Orthorhombic Ge2BiSb3Te8 from first principles

The starting structure is that of GeSb2Te4 (I-4m2), with 1/4 of the Sb replaced by Bi in one ordered arrangement.

Structure relaxed by PBE in the program GPAW. Relaxed separately: the machine-learned potential PET-MAD-S 1.6.

Computing times, on virtual CPUs of a shared server
Method | k-points | One run
PBE (GPAW) | 4×4×3 | 3.1 min on 4 CPUs
LAK (VASP) | 4×4×3 | not given
PET-MAD-S 1.6 | n/a | under 1 s on 1 CPU
One run is the wall time to compute the 14-atom cell from scratch, at fixed geometry with those k-points, plus any analysis of its bands, orbitals and charges, which differs between methods.

A machine-learned potential finds that this structure, once disturbed, distorts and gains at least 32 meV per atom.

The crystal is orthorhombic (C222). Its primitive cell in fractional coordinates:
a, b, c = 7.494, 7.494, 8.652 Å; α, β, γ = 90°, 90°, 109.19°
Ge 0 0 0
Ge 0.5 0.5 0.5
Sb 0.5 0.5 0
Sb 0.5 0 0.2493
Sb 0 0.5 0.7507
Te 0.7487 0.7457 0.2466
Te 0.2461 0.7539 0
Te 0.2513 0.2543 0.2466
Te 0.7539 0.2461 0
Te 0.2543 0.2513 0.7534
Te 0.743 0.257 0.5
Te 0.7457 0.7487 0.7534
Te 0.257 0.743 0.5
Bi 0 0 0.5

Ge has 6 Te at 2.97 to 3.07 Å; Bi has 6 Te at 3.10 to 3.14 Å; Sb has 6 Te at 3.03 to 3.10 Å.

Method | Formation energy (eV/atom) | Volume per atom (Å³)
PBE | −0.017 | 32.78
PET-MAD-S 1.6 | −0.004 | 32.37

It has no band gap in PBE.

At 0 K, PET-MAD-S 1.6 finds it unstable, with imaginary vibration at the zone centre (down to 119i cm⁻¹).